MgCo6P4 (P-6m2)

The starting structure is Materials Project mp-10924.

Method
VASP relaxed the atoms and the lattice in PBE, with PBE PAW potentials (Mg, P, Co), a 520 eV cutoff, Gaussian smearing of 0.1 eV and 5×5×8 k-points along the computed cell's own vectors. The spins are collinear and spin–orbit coupling is left out, so no moment has an orbital part. An atom's moment is the part within a sphere round it, so the atoms' moments needn't add up to the cell's.

Computing times, on virtual CPUs of a shared server
Method | k-points | Work | Runs | Total CPU time
PBE (VASP) | 5×5×8 | 1 cell of 11 atoms, relaxed | 6 | 3.3 h
A total includes any relaxation, mostly from another method's geometry, and further runs for band edges, spin states, other properties or references, whose cells and meshes can differ.

The PBE formation energy is against the pure elements, each relaxed by the same method, and has no fitted corrections. In a test on known compounds, such values lay typically 0.05 eV per atom from measured enthalpies, and over 0.18 in one case of ten. It doesn't show whether the crystal is stable against other compounds.

Structure
The crystal is hexagonal (P-6m2). Its 11-atom cell in POSCAR format:
MgCo6P4
1.0
6.5641 0 0
-3.282 5.6847 0
0 0 3.3564
Mg P Co
1 4 6
Direct
0 0 0
0.8131 0.1869 0.5
0.3739 0.1869 0.5
0.3333 0.6667 0
0.8131 0.6261 0.5
0.1991 0.8009 0.5
0.1991 0.3982 0.5
0.5351 0.0702 0
0.9298 0.4649 0
0.5351 0.4649 0
0.6018 0.8009 0.5

Spin moments in μB, in the same order of atoms:
PBE: 0.00 0.00 0.00 0.00 0.00 0.00 0.00 0.00 0.00 0.00 0.00

Results
Property | Method and value
Net spin moment of the 11-atom cell | PBE gives 0.00 μB
Formation energy | PBE gives −0.647 eV/atom
Volume | PBE gives 11.39 Å³ per atom

In PBE the state given has no atom with a moment of 0.1 μB or more, and no gap or one of under 0.1 eV. Its spins started with sizes of 2.5 μB on Co. The crystal was first relaxed from a start with parallel spins, and two other patterns of signs were then tried at that geometry. Both ended with much the same moments as the first. An order that wasn't tried may lie lower. The relaxation kept the symmetry of the atoms and their starting spins. Any distortions of under 0.02 Å were then averaged out.

Experiment
The measured lattice constant a is 6.609 Å (Hellmann and Mewis, 2001), while PBE gives 6.564 Å. The measured lattice constant c is 3.38 Å (Hellmann and Mewis, 2001), while PBE gives 3.356 Å.